Relaxed structures: Ti3MoCo2Si3

Films of Ti3MoCo2Si3 with (010) faces were cut to different thicknesses. Each has the bulk's composition, and bare surfaces. Indices refer to the conventional cell of the ordered crystal (Amm2). The in-plane lattice was held at the bulk's, and all atoms relaxed.

The (010) surface of Ti3MoCo2Si3 (Amm2), 5.4 Å film, spin-polarized, relaxed in r2SCAN:
9
Lattice="6.539 0 0 0 3.4443 0 0 0 17.3121" pbc="T T F"
Ti 4.702 1.722 6.612
Si 0.111 0 6.698
Co 2.418 0 7.249
Mo 4.848 0 8.656
Ti 0.55 1.722 8.656
Si 3.026 1.722 8.656
Co 2.418 0 10.063
Si 0.111 0 10.614
Ti 4.702 1.722 10.7

The (010) surface of Ti3MoCo2Si3 (Amm2), 5.4 Å film, spin-polarized, relaxed in PBEsol:
9
Lattice="6.5147 0 0 0 3.4171 0 0 0 17.3121" pbc="T T F"
Ti 4.686 1.709 6.635
Si 0.141 0 6.703
Co 2.367 0 7.358
Mo 4.845 0 8.656
Ti 0.55 1.709 8.656
Si 3.018 1.709 8.656
Co 2.367 0 9.955
Si 0.141 0 10.609
Ti 4.686 1.709 10.677

The (010) surface of Ti3MoCo2Si3 (Amm2), 5.4 Å film, spin-polarized, relaxed in r2SCAN+rVV10:
9
Lattice="6.5281 0 0 0 3.4371 0 0 0 17.3121" pbc="T T F"
Ti 4.688 1.719 6.608
Si 0.112 0 6.695
Co 2.416 0 7.251
Mo 4.844 0 8.656
Ti 0.549 1.719 8.656
Si 3.023 1.719 8.656
Co 2.416 0 10.061
Si 0.112 0 10.617
Ti 4.688 1.719 10.704

The (010) surface of Ti3MoCo2Si3 (Amm2), 10.7 Å film, relaxed in r2SCAN:
18
Lattice="6.539 0 0 0 3.4443 0 0 0 22.68" pbc="T T F"
Ti 4.72 1.722 6.6
Si 0.145 0 6.66
Co 2.331 0 7.42
Mo 4.856 0 8.601
Ti 0.545 1.722 8.615
Si 3.054 1.722 8.665
Co 2.436 0 10.035
Si 0.094 0 10.496
Ti 4.706 1.722 10.823
Ti 1.436 1.722 11.857
Si 3.363 0 12.184
Co 5.705 0 12.645
Si 6.323 1.722 14.015
Mo 1.587 0 14.079
Ti 3.815 1.722 14.065
Co 5.601 0 15.26
Si 3.414 0 16.02
Ti 1.45 1.722 16.08

The (010) surface of Ti3MoCo2Si3 (Amm2), 10.7 Å film, relaxed in PBEsol:
18
Lattice="6.5147 0 0 0 3.4171 0 0 0 22.68" pbc="T T F"
Ti 4.67 1.709 6.616
Si 0.144 0 6.668
Co 2.337 0 7.417
Mo 4.845 0 8.604
Ti 0.542 1.709 8.618
Si 3.042 1.709 8.683
Co 2.433 0 10.045
Si 0.099 0 10.493
Ti 4.689 1.709 10.818
Ti 1.432 1.709 11.862
Si 3.357 0 12.187
Co 5.69 0 12.635
Si 6.299 1.709 13.997
Mo 1.588 0 14.076
Ti 3.8 1.709 14.062
Co 5.594 0 15.263
Si 3.401 0 16.012
Ti 1.413 1.709 16.064

The (010) surface of Ti3MoCo2Si3 (Amm2), 10.7 Å film, relaxed in r2SCAN+rVV10:
18
Lattice="6.5281 0 0 0 3.4371 0 0 0 22.68" pbc="T T F"
Ti 4.701 1.719 6.602
Si 0.145 0 6.659
Co 2.332 0 7.423
Mo 4.85 0 8.606
Ti 0.544 1.719 8.617
Si 3.049 1.719 8.674
Co 2.432 0 10.038
Si 0.096 0 10.496
Ti 4.7 1.719 10.824
Ti 1.436 1.719 11.856
Si 3.36 0 12.184
Co 5.696 0 12.642
Si 6.313 1.719 14.006
Mo 1.586 0 14.074
Ti 3.808 1.719 14.063
Co 5.596 0 15.257
Si 3.409 0 16.021
Ti 1.437 1.719 16.078

The (010) surface of Ti3MoCo2Si3 (Amm2), 16.1 Å film, relaxed in r2SCAN:
27
Lattice="6.539 0 0 0 3.4443 0 0 0 28.0479" pbc="T T F"
Ti 4.723 1.722 6.588
Si 0.145 0 6.658
Co 2.337 0 7.396
Mo 4.851 0 8.595
Ti 0.541 1.722 8.617
Si 3.046 1.722 8.644
Co 2.427 0 10.015
Si 0.079 0 10.498
Ti 4.694 1.722 10.8
Ti 1.437 1.722 11.843
Si 3.365 0 12.157
Co 5.699 0 12.68
Mo 1.599 0 14.024
Ti 3.825 1.722 14.024
Si 6.354 1.722 14.024
Co 5.699 0 15.368
Si 3.365 0 15.891
Ti 1.437 1.722 16.205
Ti 4.694 1.722 17.248
Si 0.079 0 17.549
Co 2.427 0 18.033
Ti 0.541 1.722 19.431
Si 3.046 1.722 19.404
Mo 4.851 0 19.453
Co 2.337 0 20.652
Si 0.145 0 21.389
Ti 4.723 1.722 21.46

The (010) surface of Ti3MoCo2Si3 (Amm2), 16.1 Å film, relaxed in PBEsol:
27
Lattice="6.5147 0 0 0 3.4171 0 0 0 28.0479" pbc="T T F"
Ti 4.673 1.709 6.612
Si 0.144 0 6.674
Co 2.342 0 7.4
Mo 4.839 0 8.605
Ti 0.537 1.709 8.627
Si 3.033 1.709 8.671
Co 2.421 0 10.032
Si 0.083 0 10.504
Ti 4.678 1.709 10.802
Ti 1.43 1.709 11.857
Si 3.357 0 12.165
Co 5.684 0 12.678
Mo 1.597 0 14.024
Ti 3.81 1.709 14.024
Si 6.329 1.709 14.024
Co 5.684 0 15.37
Si 3.357 0 15.883
Ti 1.43 1.709 16.191
Ti 4.678 1.709 17.246
Si 0.083 0 17.544
Co 2.421 0 18.015
Mo 4.839 0 19.443
Ti 0.537 1.709 19.42
Si 3.033 1.709 19.377
Co 2.342 0 20.648
Si 0.144 0 21.374
Ti 4.673 1.709 21.436

The (010) surface of Ti3MoCo2Si3 (Amm2), 16.1 Å film, relaxed in r2SCAN+rVV10:
27
Lattice="6.5281 0 0 0 3.4371 0 0 0 28.0479" pbc="T T F"
Ti 4.704 1.719 6.596
Si 0.145 0 6.664
Co 2.338 0 7.405
Mo 4.845 0 8.605
Ti 0.54 1.719 8.626
Si 3.041 1.719 8.659
Co 2.423 0 10.024
Si 0.08 0 10.505
Ti 4.688 1.719 10.807
Ti 1.435 1.719 11.848
Si 3.36 0 12.161
Co 5.69 0 12.682
Mo 1.597 0 14.024
Ti 3.82 1.719 14.024
Si 6.343 1.719 14.024
Co 5.69 0 15.366
Si 3.36 0 15.887
Ti 1.435 1.719 16.2
Ti 4.688 1.719 17.241
Si 0.08 0 17.543
Co 2.423 0 18.024
Mo 4.845 0 19.443
Ti 0.54 1.719 19.422
Si 3.041 1.719 19.389
Co 2.338 0 20.643
Si 0.145 0 21.384
Ti 4.704 1.719 21.452

The (010) surface of Ti3MoCo2Si3 (Amm2), 21.5 Å film, relaxed in r2SCAN:
36
Lattice="6.539 0 0 0 3.4443 0 0 0 33.4158" pbc="T T F"
Ti 4.723 1.722 6.58
Si 0.144 0 6.652
Co 2.336 0 7.388
Mo 4.85 0 8.587
Ti 0.539 1.722 8.609
Si 3.045 1.722 8.636
Co 2.426 0 10.008
Si 0.077 0 10.49
Ti 4.693 1.722 10.791
Ti 1.439 1.722 11.831
Si 3.364 0 12.151
Co 5.697 0 12.669
Mo 1.595 0 14.017
Ti 3.822 1.722 14.019
Si 6.348 1.722 14.007
Co 5.696 0 15.355
Si 3.355 0 15.889
Ti 1.43 1.722 16.183
Ti 4.699 1.722 17.233
Si 0.086 0 17.527
Co 2.427 0 18.061
Mo 4.865 0 19.398
Ti 0.553 1.722 19.397
Si 3.079 1.722 19.408
Co 2.428 0 20.747
Si 0.095 0 21.265
Ti 4.709 1.722 21.584
Ti 1.423 1.722 22.624
Si 3.347 0 22.925
Co 5.695 0 23.408
Mo 1.58 0 24.829
Ti 3.809 1.722 24.806
Si 6.314 1.722 24.78
Co 5.606 0 26.028
Si 3.414 0 26.764
Ti 1.454 1.722 26.836

The (010) surface of Ti3MoCo2Si3 (Amm2), 21.5 Å film, relaxed in PBEsol:
36
Lattice="6.5147 0 0 0 3.4171 0 0 0 33.4158" pbc="T T F"
Ti 4.672 1.709 6.611
Si 0.142 0 6.674
Co 2.341 0 7.4
Mo 4.837 0 8.604
Ti 0.535 1.709 8.627
Si 3.031 1.709 8.669
Co 2.42 0 10.032
Si 0.082 0 10.503
Ti 4.676 1.709 10.801
Ti 1.431 1.709 11.854
Si 3.356 0 12.166
Co 5.681 0 12.674
Mo 1.591 0 14.024
Ti 3.807 1.709 14.027
Si 6.323 1.709 14.016
Co 5.678 0 15.363
Si 3.347 0 15.89
Ti 1.424 1.709 16.177
Ti 4.681 1.709 17.239
Si 0.09 0 17.526
Co 2.421 0 18.053
Mo 4.849 0 19.391
Ti 0.55 1.709 19.389
Si 3.066 1.709 19.399
Co 2.424 0 20.742
Si 0.098 0 21.25
Ti 4.688 1.709 21.561
Ti 1.418 1.709 22.614
Si 3.339 0 22.913
Co 5.677 0 23.384
Si 6.289 1.709 24.746
Mo 1.58 0 24.812
Ti 3.793 1.709 24.789
Co 5.598 0 26.016
Si 3.4 0 26.741
Ti 1.415 1.709 26.805

The (010) surface of Ti3MoCo2Si3 (Amm2), 21.5 Å film, relaxed in r2SCAN+rVV10:
36
Lattice="6.5281 0 0 0 3.4371 0 0 0 33.4158" pbc="T T F"
Ti 4.704 1.719 6.594
Si 0.144 0 6.663
Co 2.337 0 7.402
Mo 4.843 0 8.603
Ti 0.538 1.719 8.625
Si 3.04 1.719 8.656
Co 2.421 0 10.023
Si 0.079 0 10.503
Ti 4.686 1.719 10.805
Ti 1.437 1.719 11.842
Si 3.36 0 12.161
Co 5.688 0 12.677
Mo 1.593 0 14.023
Ti 3.817 1.719 14.025
Si 6.337 1.719 14.013
Co 5.687 0 15.358
Si 3.351 0 15.892
Ti 1.428 1.719 16.184
Ti 4.692 1.719 17.232
Si 0.087 0 17.524
Co 2.422 0 18.058
Mo 4.857 0 19.393
Ti 0.553 1.719 19.391
Si 3.073 1.719 19.402
Co 2.424 0 20.739
Si 0.096 0 21.255
Ti 4.701 1.719 21.573
Ti 1.422 1.719 22.611
Si 3.343 0 22.913
Co 5.685 0 23.393
Mo 1.579 0 24.813
Ti 3.802 1.719 24.791
Si 6.304 1.719 24.76
Co 5.601 0 26.013
Si 3.408 0 26.752
Ti 1.44 1.719 26.822
